Relaxed structures: CdZnSeTe

In CdZnSeTe, every Cd atom was replaced by Hg or Pb. Each began in the structure of CdZnSeTe, and the atoms and the lattice relaxed within its symmetry.

CdZnSeTe (P3m1), relaxed in r2SCAN (our DFT code):
{"group": "P3m1", "cell": {"a": 4.307, "c": 21.454}, "sites": [["Cd", "1b", "1/3", "2/3", 0.3404], ["Cd", "1b", "1/3", "2/3", 0.675], ["Cd", "1c", "2/3", "1/3", 0.1523], ["Se", "1b", "1/3", "2/3", 0.1094], ["Se", "1b", "1/3", "2/3", 0.4635], ["Se", "1c", "2/3", "1/3", 0.9629], ["Te", "1b", "1/3", "2/3", 0.8058], ["Te", "1c", "2/3", "1/3", 0.2836], ["Te", "1c", "2/3", "1/3", 0.6184], ["Zn", "1b", "1/3", "2/3", 0.9952], ["Zn", "1c", "2/3", "1/3", 0.4953], ["Zn", "1c", "2/3", "1/3", 0.8483]]}

CdZnSeTe (P3m1), relaxed in PBEsol (our DFT code):
{"group": "P3m1", "cell": {"a": 4.271, "c": 21.271}, "sites": [["Cd", "1b", "1/3", "2/3", 0.3405], ["Cd", "1b", "1/3", "2/3", 0.6749], ["Cd", "1c", "2/3", "1/3", 0.1527], ["Se", "1b", "1/3", "2/3", 0.1097], ["Se", "1b", "1/3", "2/3", 0.4636], ["Se", "1c", "2/3", "1/3", 0.963], ["Te", "1b", "1/3", "2/3", 0.8055], ["Te", "1c", "2/3", "1/3", 0.2838], ["Te", "1c", "2/3", "1/3", 0.6184], ["Zn", "1b", "1/3", "2/3", 0.9949], ["Zn", "1c", "2/3", "1/3", 0.4949], ["Zn", "1c", "2/3", "1/3", 0.848]]}

CdZnSeTe (P3m1), relaxed in PBEsol0+SOC (our DFT code):
{"group": "P3m1", "cell": {"a": 4.265, "c": 21.214}, "sites": [["Cd", "1b", "1/3", "2/3", 0.3401], ["Cd", "1b", "1/3", "2/3", 0.6746], ["Cd", "1c", "2/3", "1/3", 0.1527], ["Se", "1b", "1/3", "2/3", 0.1103], ["Se", "1b", "1/3", "2/3", 0.4632], ["Se", "1c", "2/3", "1/3", 0.9632], ["Te", "1b", "1/3", "2/3", 0.8052], ["Te", "1c", "2/3", "1/3", 0.2839], ["Te", "1c", "2/3", "1/3", 0.6185], ["Zn", "1b", "1/3", "2/3", 0.9953], ["Zn", "1c", "2/3", "1/3", 0.4948], ["Zn", "1c", "2/3", "1/3", 0.848]]}

CdZnSeTe (P3m1), relaxed in HSE06 (our DFT code):
{"group": "P3m1", "cell": {"a": 4.327, "c": 21.477}, "sites": [["Cd", "1b", "1/3", "2/3", 0.3398], ["Cd", "1b", "1/3", "2/3", 0.6743], ["Cd", "1c", "2/3", "1/3", 0.1526], ["Se", "1b", "1/3", "2/3", 0.1104], ["Se", "1b", "1/3", "2/3", 0.463], ["Se", "1c", "2/3", "1/3", 0.9631], ["Te", "1b", "1/3", "2/3", 0.8052], ["Te", "1c", "2/3", "1/3", 0.2841], ["Te", "1c", "2/3", "1/3", 0.6188], ["Zn", "1b", "1/3", "2/3", 0.9955], ["Zn", "1c", "2/3", "1/3", 0.4951], ["Zn", "1c", "2/3", "1/3", 0.848]]}

CdZnSeTe (P3m1), relaxed in BLYP (SIESTA):
{"group": "P3m1", "cell": {"a": 4.42, "c": 21.913}, "sites": [["Cd", "1b", "1/3", "2/3", 0.3399], ["Cd", "1b", "1/3", "2/3", 0.6744], ["Cd", "1c", "2/3", "1/3", 0.1524], ["Se", "1b", "1/3", "2/3", 0.1098], ["Se", "1b", "1/3", "2/3", 0.4634], ["Se", "1c", "2/3", "1/3", 0.9627], ["Te", "1b", "1/3", "2/3", 0.8058], ["Te", "1c", "2/3", "1/3", 0.2844], ["Te", "1c", "2/3", "1/3", 0.6191], ["Zn", "1b", "1/3", "2/3", 0.9951], ["Zn", "1c", "2/3", "1/3", 0.4952], ["Zn", "1c", "2/3", "1/3", 0.8478]]}

HgZnSeTe (P3m1), relaxed in r2SCAN (our DFT code):
{"group": "P3m1", "cell": {"a": 4.314, "c": 21.532}, "sites": [["Hg", "1b", "1/3", "2/3", 0.3414], ["Hg", "1b", "1/3", "2/3", 0.6766], ["Hg", "1c", "2/3", "1/3", 0.153], ["Se", "1b", "1/3", "2/3", 0.1078], ["Se", "1b", "1/3", "2/3", 0.4644], ["Se", "1c", "2/3", "1/3", 0.9619], ["Te", "1b", "1/3", "2/3", 0.8058], ["Te", "1c", "2/3", "1/3", 0.2836], ["Te", "1c", "2/3", "1/3", 0.6184], ["Zn", "1b", "1/3", "2/3", 0.994], ["Zn", "1c", "2/3", "1/3", 0.4955], ["Zn", "1c", "2/3", "1/3", 0.8478]]}

HgZnSeTe (P3m1), relaxed in HSE06 (our DFT code):
{"group": "P3m1", "cell": {"a": 4.339, "c": 21.4}, "sites": [["Hg", "1b", "1/3", "2/3", 0.3401], ["Hg", "1b", "1/3", "2/3", 0.6744], ["Hg", "1c", "2/3", "1/3", 0.1545], ["Se", "1b", "1/3", "2/3", 0.1098], ["Se", "1b", "1/3", "2/3", 0.4637], ["Se", "1c", "2/3", "1/3", 0.9623], ["Te", "1b", "1/3", "2/3", 0.8047], ["Te", "1c", "2/3", "1/3", 0.2848], ["Te", "1c", "2/3", "1/3", 0.619], ["Zn", "1b", "1/3", "2/3", 0.9947], ["Zn", "1c", "2/3", "1/3", 0.4954], ["Zn", "1c", "2/3", "1/3", 0.8466]]}

HgZnSeTe (P3m1), relaxed in BLYP (SIESTA):
{"group": "P3m1", "cell": {"a": 4.451, "c": 21.82}, "sites": [["Hg", "1b", "1/3", "2/3", 0.3389], ["Hg", "1b", "1/3", "2/3", 0.6742], ["Hg", "1c", "2/3", "1/3", 0.1521], ["Se", "1b", "1/3", "2/3", 0.1099], ["Se", "1b", "1/3", "2/3", 0.4636], ["Se", "1c", "2/3", "1/3", 0.9628], ["Te", "1b", "1/3", "2/3", 0.8057], ["Te", "1c", "2/3", "1/3", 0.2844], ["Te", "1c", "2/3", "1/3", 0.6198], ["Zn", "1b", "1/3", "2/3", 0.9947], ["Zn", "1c", "2/3", "1/3", 0.496], ["Zn", "1c", "2/3", "1/3", 0.8478]]}

PbZnSeTe (P3m1), unstable to distortion according to a learned potential, relaxed in r2SCAN (our DFT code):
{"group": "P3m1", "cell": {"a": 4.216, "c": 25.596}, "sites": [["Pb", "1b", "1/3", "2/3", 0.3473], ["Pb", "1b", "1/3", "2/3", 0.6819], ["Pb", "1c", "2/3", "1/3", 0.1399], ["Se", "1b", "1/3", "2/3", 0.0823], ["Se", "1b", "1/3", "2/3", 0.4811], ["Se", "1c", "2/3", "1/3", 0.9594], ["Te", "1b", "1/3", "2/3", 0.8237], ["Te", "1c", "2/3", "1/3", 0.2782], ["Te", "1c", "2/3", "1/3", 0.6133], ["Zn", "1b", "1/3", "2/3", 0.9801], ["Zn", "1c", "2/3", "1/3", 0.5044], ["Zn", "1c", "2/3", "1/3", 0.8585]]}

PbZnSeTe (P3m1), unstable to distortion according to a learned potential, relaxed in PBEsol (our DFT code):
{"group": "P3m1", "cell": {"a": 4.184, "c": 25.104}, "sites": [["Pb", "1b", "1/3", "2/3", 0.3482], ["Pb", "1b", "1/3", "2/3", 0.6826], ["Pb", "1c", "2/3", "1/3", 0.1423], ["Se", "1b", "1/3", "2/3", 0.0834], ["Se", "1b", "1/3", "2/3", 0.4793], ["Se", "1c", "2/3", "1/3", 0.9591], ["Te", "1b", "1/3", "2/3", 0.8218], ["Te", "1c", "2/3", "1/3", 0.2775], ["Te", "1c", "2/3", "1/3", 0.6124], ["Zn", "1b", "1/3", "2/3", 0.9814], ["Zn", "1c", "2/3", "1/3", 0.5038], ["Zn", "1c", "2/3", "1/3", 0.8581]]}

PbZnSeTe (P3m1), unstable to distortion according to a learned potential, relaxed in PBEsol0+SOC (our DFT code):
{"group": "P3m1", "cell": {"a": 4.167, "c": 25.413}, "sites": [["Pb", "1b", "1/3", "2/3", 0.347], ["Pb", "1b", "1/3", "2/3", 0.6816], ["Pb", "1c", "2/3", "1/3", 0.1398], ["Se", "1b", "1/3", "2/3", 0.0826], ["Se", "1b", "1/3", "2/3", 0.4812], ["Se", "1c", "2/3", "1/3", 0.9598], ["Te", "1b", "1/3", "2/3", 0.8237], ["Te", "1c", "2/3", "1/3", 0.2782], ["Te", "1c", "2/3", "1/3", 0.6134], ["Zn", "1b", "1/3", "2/3", 0.9797], ["Zn", "1c", "2/3", "1/3", 0.504], ["Zn", "1c", "2/3", "1/3", 0.8589]]}

PbZnSeTe (P3m1), unstable to distortion according to a learned potential, relaxed in HSE06 (our DFT code):
{"group": "P3m1", "cell": {"a": 4.239, "c": 25.648}, "sites": [["Pb", "1b", "1/3", "2/3", 0.3464], ["Pb", "1b", "1/3", "2/3", 0.6814], ["Pb", "1c", "2/3", "1/3", 0.1399], ["Se", "1b", "1/3", "2/3", 0.0835], ["Se", "1b", "1/3", "2/3", 0.4808], ["Se", "1c", "2/3", "1/3", 0.9598], ["Te", "1b", "1/3", "2/3", 0.8237], ["Te", "1c", "2/3", "1/3", 0.2783], ["Te", "1c", "2/3", "1/3", 0.6139], ["Zn", "1b", "1/3", "2/3", 0.98], ["Zn", "1c", "2/3", "1/3", 0.5039], ["Zn", "1c", "2/3", "1/3", 0.8583]]}

PbZnSeTe (P3m1), unstable to distortion according to a learned potential, relaxed in BLYP (SIESTA):
{"group": "P3m1", "cell": {"a": 4.39, "c": 25.608}, "sites": [["Pb", "1b", "1/3", "2/3", 0.3483], ["Pb", "1b", "1/3", "2/3", 0.6826], ["Pb", "1c", "2/3", "1/3", 0.1422], ["Se", "1b", "1/3", "2/3", 0.0848], ["Se", "1b", "1/3", "2/3", 0.4796], ["Se", "1c", "2/3", "1/3", 0.9587], ["Te", "1b", "1/3", "2/3", 0.822], ["Te", "1c", "2/3", "1/3", 0.2789], ["Te", "1c", "2/3", "1/3", 0.6138], ["Zn", "1b", "1/3", "2/3", 0.9809], ["Zn", "1c", "2/3", "1/3", 0.5028], ["Zn", "1c", "2/3", "1/3", 0.8555]]}

PbZnSeTe (P3m1), held on the lattice of CdZnSeTe, relaxed in r2SCAN (our DFT code):
{"group": "P3m1", "cell": {"a": 4.307, "c": 21.455}, "sites": [["Pb", "1b", "1/3", "2/3", 0.3515], ["Pb", "1b", "1/3", "2/3", 0.6843], ["Pb", "1c", "2/3", "1/3", 0.1402], ["Se", "1b", "1/3", "2/3", 0.086], ["Se", "1b", "1/3", "2/3", 0.4872], ["Se", "1c", "2/3", "1/3", 0.9654], ["Te", "1b", "1/3", "2/3", 0.8271], ["Te", "1c", "2/3", "1/3", 0.2778], ["Te", "1c", "2/3", "1/3", 0.6123], ["Zn", "1b", "1/3", "2/3", 0.9728], ["Zn", "1c", "2/3", "1/3", 0.4909], ["Zn", "1c", "2/3", "1/3", 0.8545]]}

PbZnSeTe (P3m1), held on the lattice of CdZnSeTe, relaxed in PBEsol (our DFT code):
{"group": "P3m1", "cell": {"a": 4.271, "c": 21.271}, "sites": [["Pb", "1b", "1/3", "2/3", 0.3554], ["Pb", "1b", "1/3", "2/3", 0.6826], ["Pb", "1c", "2/3", "1/3", 0.1423], ["Se", "1b", "1/3", "2/3", 0.0862], ["Se", "1b", "1/3", "2/3", 0.4924], ["Se", "1c", "2/3", "1/3", 0.9665], ["Te", "1b", "1/3", "2/3", 0.8259], ["Te", "1c", "2/3", "1/3", 0.2802], ["Te", "1c", "2/3", "1/3", 0.6092], ["Zn", "1b", "1/3", "2/3", 0.9712], ["Zn", "1c", "2/3", "1/3", 0.4836], ["Zn", "1c", "2/3", "1/3", 0.8545]]}

PbZnSeTe (P3m1), held on the lattice of CdZnSeTe, relaxed in PBEsol0+SOC (our DFT code):
{"group": "P3m1", "cell": {"a": 4.265, "c": 21.213}, "sites": [["Pb", "1b", "1/3", "2/3", 0.3524], ["Pb", "1b", "1/3", "2/3", 0.683], ["Pb", "1c", "2/3", "1/3", 0.1406], ["Se", "1b", "1/3", "2/3", 0.0865], ["Se", "1b", "1/3", "2/3", 0.4895], ["Se", "1c", "2/3", "1/3", 0.9673], ["Te", "1b", "1/3", "2/3", 0.8271], ["Te", "1c", "2/3", "1/3", 0.2785], ["Te", "1c", "2/3", "1/3", 0.6112], ["Zn", "1b", "1/3", "2/3", 0.9711], ["Zn", "1c", "2/3", "1/3", 0.4873], ["Zn", "1c", "2/3", "1/3", 0.8554]]}

PbZnSeTe (P3m1), held on the lattice of CdZnSeTe, relaxed in HSE06 (our DFT code):
{"group": "P3m1", "cell": {"a": 4.327, "c": 21.477}, "sites": [["Pb", "1b", "1/3", "2/3", 0.3511], ["Pb", "1b", "1/3", "2/3", 0.6831], ["Pb", "1c", "2/3", "1/3", 0.1403], ["Se", "1b", "1/3", "2/3", 0.087], ["Se", "1b", "1/3", "2/3", 0.4873], ["Se", "1c", "2/3", "1/3", 0.9663], ["Te", "1b", "1/3", "2/3", 0.8266], ["Te", "1c", "2/3", "1/3", 0.2783], ["Te", "1c", "2/3", "1/3", 0.6121], ["Zn", "1b", "1/3", "2/3", 0.973], ["Zn", "1c", "2/3", "1/3", 0.49], ["Zn", "1c", "2/3", "1/3", 0.8549]]}

PbZnSeTe (P3m1), held on the lattice of CdZnSeTe, relaxed in BLYP (SIESTA):
{"group": "P3m1", "cell": {"a": 4.42, "c": 21.913}, "sites": [["Pb", "1b", "1/3", "2/3", 0.3513], ["Pb", "1b", "1/3", "2/3", 0.6846], ["Pb", "1c", "2/3", "1/3", 0.1408], ["Se", "1b", "1/3", "2/3", 0.0864], ["Se", "1b", "1/3", "2/3", 0.4871], ["Se", "1c", "2/3", "1/3", 0.9632], ["Te", "1b", "1/3", "2/3", 0.8269], ["Te", "1c", "2/3", "1/3", 0.2786], ["Te", "1c", "2/3", "1/3", 0.6132], ["Zn", "1b", "1/3", "2/3", 0.9741], ["Zn", "1c", "2/3", "1/3", 0.4919], ["Zn", "1c", "2/3", "1/3", 0.8519]]}
